Crystal record: Rb2K3Ba3 (Pmma)

This crystal was modelled from RbK3 (Cmmm; itself made from K by substitution) by making a 2 + 2 superlattice of K and Ba (010) planes ({110} on the underlying tetragonal axes).

GPAW relaxed the cell in PBEsol, with GPAW's PBE PAW data sets, plane waves to 500 eV, Gaussian smearing of 0.1 eV. A copy was also relaxed with the machine-learned potential PET-OMAD-S.

Computing times, on virtual CPUs of a shared server
Method | k-points | One run
PBEsol (GPAW) | 6×2×2 | 3.9 min on 8 CPUs
PET-OMAD-S | n/a | under 1 s on 1 CPU
One run is the wall time to compute the 16-atom cell from scratch, at fixed geometry with those k-points, plus any analysis of its bands, orbitals and charges, which differs between methods.

The density of states is a broadened average over interpolated bands, and can be 20% or more from the value at the Fermi level itself.

Orthorhombic, Pmma (No. 51), with a = 4.802 Å, b = 15.038 Å, c = 15.182 Å
Ba 4k (1/4, 0.2346, 0.3810), 2e (1/4, 0, 0.6127)
K 4k (3/4, 0.2399, 0.1282), 2e (1/4, 0, 0.1364)
Rb 2f (1/4, 1/2, 0.6188), 2f (1/4, 1/2, 0.1318)

At 0 K, PET-OMAD-S finds a vibration that is very soft or unstable. In PBEsol it is unstable against its elements.

Property | Method and value
Formation energy (eV/atom) | PBEsol gives 0.071, PET-OMAD-S gives 0.062
Volume per atom (Å³) | PBEsol gives 68.53, PET-OMAD-S gives 68.97
Density of states within 0.4 eV of E_F (states/eV per atom) | PBEsol gives 1.19

It has no band gap in PBEsol. Local-orbital vdW-DF-cx in the program SIESTA disagrees on the volume per atom, giving 60.49 Å³.